Orthorhombic TaIrV from first principles

This crystal was modelled from TaIrSi (Pnma) by replacing Si by V.

The geometry is from PBEsol (420 eV cutoff) under symmetry constraints. Values from the machine-learned potential PET-OMat-S follow a separate relaxation.

Computing times, on virtual CPUs of a shared Intel Xeon (Granite Rapids) server
Method | k-points | One run
PBEsol | 5×8×4 | 2.4 min on 1 CPU
PET-OMat-S | n/a | under 1 s on 1 CPU
One run is the wall time to compute the 12-atom cell from scratch, at fixed geometry with those k-points, plus any analysis of its bands, orbitals and charges, which differs between methods.

The density of states is a broadened average over interpolated bands, and can be 20% or more from the value at the Fermi level itself.

data_TaIrV
_symmetry_space_group_name_H-M 'Pnma'
_symmetry_Int_Tables_number 62
_cell_length_a 6.518
_cell_length_b 3.864
_cell_length_c 7.322
_cell_angle_alpha 90
_cell_angle_beta 90
_cell_angle_gamma 90
loop_
_atom_site_label
_atom_site_fract_x
_atom_site_fract_y
_atom_site_fract_z
V1 0.2343 0.25 0.8736
Ta1 0.4749 0.25 0.1708
Ir1 0.1447 0.75 0.0631

At 0 K, PBEsol finds no imaginary vibration at the zone centre.

Property | PBEsol | PET-OMat-S
Formation energy (eV/atom) | −0.217 | −0.247
Volume per atom (Å³) | 15.37 | 15.86
Bulk modulus (GPa) | 249 | 222
Density of states within 0.4 eV of E_F (states/eV per atom) | 0.86 | n/a
Shear modulus (GPa) | 78 | 59
Highest phonon at Γ (cm⁻¹) | 330 | 308

It has no band gap in PBEsol, and the states at the Fermi level are mainly V d and Ta d.